Crystal record: Hf2TiNb2N5 (Immm)

The starting structure is that of HfN (Fm-3m), with 1/5 of the Hf replaced by Ti and 2/5 of the Hf replaced by Nb in one ordered arrangement.

Structure relaxed by PBEsol in the program VASP. Relaxed separately: the machine-learned potential MACE-MPA-0.

Computing times, on virtual CPUs of a shared server
Method | k-points | One run
PBEsol (VASP) | 10×10×10 | 2.6 min on 6 CPUs
r2SCAN (VASP) | 10×10×10 | 6 min on 8 CPUs
MACE-MPA-0 | n/a | under 1 s on 1 CPU
One run is the wall time to compute the 10-atom cell from scratch, at fixed geometry with those k-points, plus any analysis of its bands, orbitals and charges, which differs between methods.

A machine-learned potential finds that this structure, once disturbed, distorts and gains at least 6 meV per atom. The density of states is a broadened average over interpolated bands, and can be 20% or more from the value at the Fermi level itself. The k-mesh alone can make changes of about 3% in the density of states, so its trend here is hardly resolved.

Property | Method and value
Formation energy (eV/atom) | PBEsol gives −1.668, MACE-MPA-0 gives −1.480
Volume per atom (Å³) | PBEsol gives 10.61, MACE-MPA-0 gives 11.03
Bulk modulus (GPa) | MACE-MPA-0 gives 256
Density of states at E_F (states/eV per atom) | PBEsol gives 0.43

It has no band gap in PBEsol.

At 0 K, MACE-MPA-0 finds it unstable, with imaginary vibration at the zone centre (down to 57i cm⁻¹).

The crystal is orthorhombic (Immm). Its primitive cell in fractional coordinates:
a, b, c = 3.109, 4.396, 8.218 Å; α, β, γ = 105.51°, 100.91°, 90°
N 0.0948 0.5948 0.1896
N 0.5 0 0
N 0.9052 0.4052 0.8104
N 0.2987 0.7987 0.5973
N 0.7013 0.2013 0.4027
Ti 0.5 0.5 0
Nb 0.0974 0.0974 0.1948
Nb 0.9026 0.9026 0.8052
Hf 0.3047 0.3047 0.6094
Hf 0.6953 0.6953 0.3906